Relaxed structures: CaO2

The amount of Y in CaO2 was varied, by putting it in place of one Ca atom in cells of 54, 24 and 12 atoms. In each cell the atoms and the lattice relaxed.

CaO2 (C2/c), relaxed in LDA (Quantum ESPRESSO):
{"group": "C2/c", "cell": {"a": 6.903, "b": 3.495, "c": 6.533, "beta": 118.49}, "sites": [["Ca", "4e", 0, 0.1576, 0.75], ["O", "8f", 0.1661, 0.3449, 0.5204]]}

CaO2 (C2/c), relaxed in r2SCAN+rVV10 (VASP):
{"group": "C2/c", "cell": {"a": 7.075, "b": 3.553, "c": 6.678, "beta": 118.77}, "sites": [["Ca", "4e", 0, 0.1584, 0.75], ["O", "8f", 0.1657, 0.3438, 0.5204]]}

Y substituting for Ca in CaO2 (C2/c), 5.56% Y, relaxed in r2SCAN (our DFT code):
54
Lattice="-6.8295 -1.7303 5.8593 3.5089 8.8511 -0.0111 -7.4333 -1.72 -5.8311" pbc="T T T"
Ca -4.704 3.015 -4.389
Ca -4.793 6.592 -4.407
O -6.74 -1.162 -2.97
O -6.64 2.393 -3.034
O -3.082 4.143 -2.984
O -6.679 5.942 -3.01
O -8.051 -0.445 -2.777
O -4.394 1.238 -2.817
O -7.958 3.055 -2.818
O -4.391 4.831 -2.774
O -1.172 6.639 -2.725
Ca 0.704 7.541 -1.564
Ca -6.343 0.626 -1.458
Ca -2.769 2.293 -1.465
Y -2.803 5.93 -1.48
Ca -9.92 -1.115 -1.434
Ca -9.877 2.421 -1.426
Ca -6.365 4.156 -1.441
O -1.185 4.839 -0.173
O -4.716 6.584 -0.157
O -11.845 -0.491 -0.077
O -4.713 -0.529 -0.101
O -1.161 1.22 -0.113
O -8.261 1.304 -0.066
O -4.692 3.021 -0.143
O -8.294 4.823 -0.125
O 2.398 6.511 -0.122
O -6.025 -1.204 0.107
O -2.475 0.534 0.086
O -9.582 0.643 0.148
O -6.013 2.377 0.099
O -2.491 4.158 0.069
O -6.025 5.924 0.108
O 1.079 5.864 0.146
O -13.165 -1.134 0.166
O -9.614 4.193 0.17
Ca -0.828 3.006 1.446
Ca -11.549 -2.307 1.51
Ca -7.974 -0.502 1.478
Ca -4.397 1.269 1.472
Ca -4.416 4.77 1.496
Ca -0.85 6.57 1.478
Ca -7.871 3.115 1.551
O -9.916 -1.17 2.803
O -6.342 0.595 2.812
O -2.691 2.329 2.773
O -6.099 4.004 2.778
O -2.79 5.914 2.818
O -4.072 -0.521 3.045
O -4.112 6.577 3.032
O -7.658 1.246 3.074
O -4.011 2.982 3.071
Ca -6.027 -1.17 4.407
Ca -5.994 2.386 4.371

Y substituting for Ca in CaO2 (C2/c), 5.56% Y, relaxed in HSE06 (our DFT code):
54
Lattice="-6.8404 -1.7311 5.8527 3.5191 8.8668 -0.0022 -7.4706 -1.7227 -5.8547" pbc="T T T"
Ca -4.732 3.014 -4.404
Ca -4.82 6.599 -4.423
O -6.789 -1.16 -2.976
O -6.683 2.401 -3.04
O -3.113 4.16 -2.979
O -6.721 5.954 -3.022
O -8.067 -0.457 -2.81
O -4.401 1.238 -2.839
O -7.979 3.057 -2.847
O -4.396 4.843 -2.786
O -1.179 6.643 -2.726
Ca 0.699 7.559 -1.562
Ca -9.952 -1.114 -1.457
Ca -6.367 0.633 -1.471
Ca -2.782 2.303 -1.472
Ca -6.391 4.169 -1.454
Y -2.815 5.945 -1.489
Ca -9.917 2.429 -1.448
O -1.212 4.848 -0.166
O -4.736 6.592 -0.159
O -11.898 -0.491 -0.093
O -4.742 -0.535 -0.099
O -1.178 1.222 -0.106
O -8.304 1.302 -0.075
O -4.721 3.021 -0.141
O -8.333 4.834 -0.125
O 2.391 6.516 -0.099
O -6.033 -1.202 0.079
O -13.198 -1.128 0.128
O -2.469 0.542 0.073
O -9.603 0.647 0.121
O -6.022 2.384 0.077
O -9.634 4.207 0.133
O -2.496 4.176 0.05
O -6.026 5.941 0.078
O 1.093 5.874 0.136
Ca -0.832 3.006 1.449
Ca -11.586 -2.314 1.493
Ca -7.996 -0.506 1.463
Ca -4.407 1.267 1.466
Ca -7.896 3.118 1.538
Ca -4.433 4.775 1.492
Ca -0.853 6.577 1.48
O -9.956 -1.167 2.797
O -6.369 0.6 2.813
O -2.708 2.338 2.791
O -6.134 4.026 2.772
O -2.806 5.93 2.825
O -4.064 -0.525 3.029
O -7.665 1.247 3.05
O -4.001 2.989 3.046
O -4.106 6.587 3.019
Ca -6.037 -1.165 4.399
Ca -6.004 2.401 4.357

Y substituting for Ca in CaO2 (C2/c), 12.5% Y, spin-polarized, relaxed in r2SCAN (our DFT code):
24
Lattice="-7.1752 0 0.0409 0 7.0889 0 3.3075 -3.5445 -5.847" pbc="T T T"
O 0.681 -3.01 -5.737
O -2.65 -1.193 -5.699
O 0.862 0.513 -5.748
O -2.794 2.301 -5.679
Ca -1.111 1.181 -4.382
Ca 2.425 3.046 -4.432
Ca -1.103 -2.364 -4.348
Ca -4.639 -0.499 -4.297
O 0.58 -1.244 -3.051
O -2.895 0.534 -2.993
O 0.436 2.352 -3.031
O -3.076 4.058 -2.981
O -0.752 -0.606 -2.794
O -0.89 2.988 -2.758
O -4.38 4.75 -2.769
O -4.503 1.366 -2.692
Ca 0.827 0.555 -1.462
Ca 0.827 4.104 -1.462
Y -2.761 2.242 -1.441
Ca -2.761 5.872 -1.441
O -1.018 1.366 -0.19
O -4.631 2.988 -0.125
O -1.141 4.75 -0.114
O -4.77 6.483 -0.088

Y substituting for Ca in CaO2 (C2/c), 12.5% Y, spin-polarized, relaxed in PBEsol (our DFT code):
24
Lattice="-7.0953 0 0.0308 0 7.0657 0 3.2626 -3.5329 -5.819" pbc="T T T"
O 0.67 -3.003 -5.714
O -2.636 -1.197 -5.679
O 0.844 0.506 -5.724
O -2.768 2.288 -5.66
Ca -1.103 1.182 -4.368
Ca 2.395 3.036 -4.408
Ca -1.098 -2.351 -4.33
Ca -4.597 -0.497 -4.289
O 0.566 -1.245 -3.038
O -2.872 0.53 -2.984
O 0.434 2.336 -3.019
O -3.045 4.039 -2.973
O -0.756 -0.596 -2.784
O -4.336 4.74 -2.763
O -4.459 1.366 -2.688
O -0.882 2.982 -2.746
Ca 0.816 0.548 -1.455
Ca 0.816 4.086 -1.455
Y -2.732 2.233 -1.439
Ca -2.732 5.852 -1.439
O -1.005 1.366 -0.191
O -4.582 2.982 -0.133
O -1.128 4.74 -0.115
O -4.708 6.469 -0.095

Y substituting for Ca in CaO2 (C2/c), 12.5% Y, spin-polarized, relaxed in HSE06 (our DFT code):
24
Lattice="-7.2004 0 0.0311 0 7.0972 0 3.3111 -3.5486 -5.8477" pbc="T T T"
O 0.689 -3 -5.757
O 0.869 0.517 -5.766
O -2.644 -1.191 -5.723
O -2.803 2.307 -5.7
Ca -1.11 -2.373 -4.355
Ca -1.124 1.176 -4.386
Ca 2.433 3.041 -4.431
Ca -4.667 -0.508 -4.309
O 0.57 -1.242 -3.04
O -2.923 0.549 -2.983
O 0.41 2.358 -3.017
O -3.103 4.066 -2.975
O -0.74 -0.611 -2.816
O -0.894 2.985 -2.766
O -4.383 4.751 -2.79
O -4.5 1.36 -2.702
Ca 0.828 0.565 -1.462
Ca 0.828 4.113 -1.462
Y -2.772 2.25 -1.446
Ca -2.772 5.888 -1.446
O -1.044 1.36 -0.191
O -4.651 2.985 -0.126
O -1.161 4.751 -0.103
O -4.805 6.487 -0.076

Y substituting for Ca in CaO2 (C2/c), 25% Y, relaxed in r2SCAN (our DFT code):
12
Lattice="3.7619 -1.9197 -0.0406 0.1794 1.7554 5.7777 -3.4611 -5.1613 0.043" pbc="T T T"
O 1.372 -4.801 0.074
O 1.21 -1.285 0.135
Ca -0.753 -4.11 1.476
Ca 3.01 -2.352 1.493
O 0.916 -3 2.795
O 1.003 0.393 2.833
O -0.384 -2.293 3.037
O 2.893 -0.619 2.985
Ca -2.528 -2.961 4.279
Y 1.233 -1.206 4.3
O -0.738 -4.094 5.629
O -0.893 -0.464 5.603

Y substituting for Ca in CaO2 (C2/c), 25% Y, relaxed in PBEsol (our DFT code):
12
Lattice="3.7222 -1.9131 -0.0339 0.1884 1.7511 5.7521 -3.4257 -5.1457 0.0355" pbc="T T T"
O 1.362 -4.79 0.076
O 1.198 -1.288 0.138
Ca -0.738 -4.097 1.466
Ca 2.979 -2.341 1.493
O 0.912 -2.993 2.786
O 0.996 0.393 2.826
O -0.375 -2.284 3.021
O 2.869 -0.612 2.97
Ca -2.496 -2.955 4.257
Y 1.22 -1.205 4.285
O -0.72 -4.075 5.603
O -0.872 -0.453 5.565

Y substituting for Ca in CaO2 (C2/c), 25% Y, relaxed in LDA (Quantum ESPRESSO):
12
Lattice="3.6564 -1.8933 -0.019 0.2063 1.7313 5.6632 -3.3605 -5.0836 0.0209" pbc="T T T"
O 1.335 -4.747 0.091
O 1.174 -1.263 0.152
Ca -0.706 -4.052 1.432
Ca 2.933 -2.316 1.478
O 0.91 -2.957 2.741
O 0.989 0.386 2.784
O 2.835 -0.602 2.932
O -0.367 -2.26 2.966
Ca -2.425 -2.914 4.176
Y 1.202 -1.191 4.236
O -0.676 -4.023 5.5
O -0.83 -0.451 5.482

Y substituting for Ca in CaO2 (C2/c), 25% Y, relaxed in r2SCAN+rVV10 (VASP):
12
Lattice="3.7458 -1.9176 -0.031 0.194 1.7553 5.7645 -3.4464 -5.1559 0.0322" pbc="T T T"
O 1.354 -4.797 0.086
O 1.197 -1.288 0.146
Ca -0.735 -4.104 1.462
Ca 3 -2.353 1.492
O 0.929 -2.993 2.788
O 1.007 0.39 2.828
O -0.385 -2.289 3.033
O 2.893 -0.617 2.986
Ca -2.5 -2.953 4.263
Y 1.233 -1.202 4.295
O -0.716 -4.085 5.601
O -0.87 -0.462 5.583
